Relaxed structures: MnSi

The crystal structure of MnSi was changed from P213 to NiAs type, CsCl type, zinc blende or wurtzite. The composition was held, and the atoms and the lattice relaxed within each structure's symmetry.

MnSi (P63/mmc), started as NiAs type, spin-polarized, relaxed in PBEsol (GPAW):
{"group": "P6_3/mmc", "cell": {"a": 2.72, "c": 7.064}, "sites": [["Mn", "2a", 0, 0, 0], ["Si", "2c", "1/3", "2/3", 0.25]]}

MnSi (Pm-3m), relaxed in PBEsol (GPAW):
{"group": "Pm-3m", "cell": {"a": 2.778}, "sites": [["Mn", "1a", 0, 0, 0], ["Si", "1b", 0.5, 0.5, 0.5]]}

MnSi (F-43m), spin-polarized, unstable to distortion according to a learned potential, relaxed in PBEsol (GPAW):
{"group": "F-43m", "cell": {"a": 5.319}, "sites": [["Mn", "4a", 0, 0, 0], ["Si", "4d", 0.25, 0.25, 0.75]]}

MnSi (P63/mmc), started as wurtzite, spin-polarized, unstable to distortion according to a learned potential, relaxed in PBEsol (GPAW):
{"group": "P6_3/mmc", "cell": {"a": 4.043, "c": 4.546}, "sites": [["Mn", "2d", "1/3", "2/3", 0.75], ["Si", "2c", "1/3", "2/3", 0.25]]}
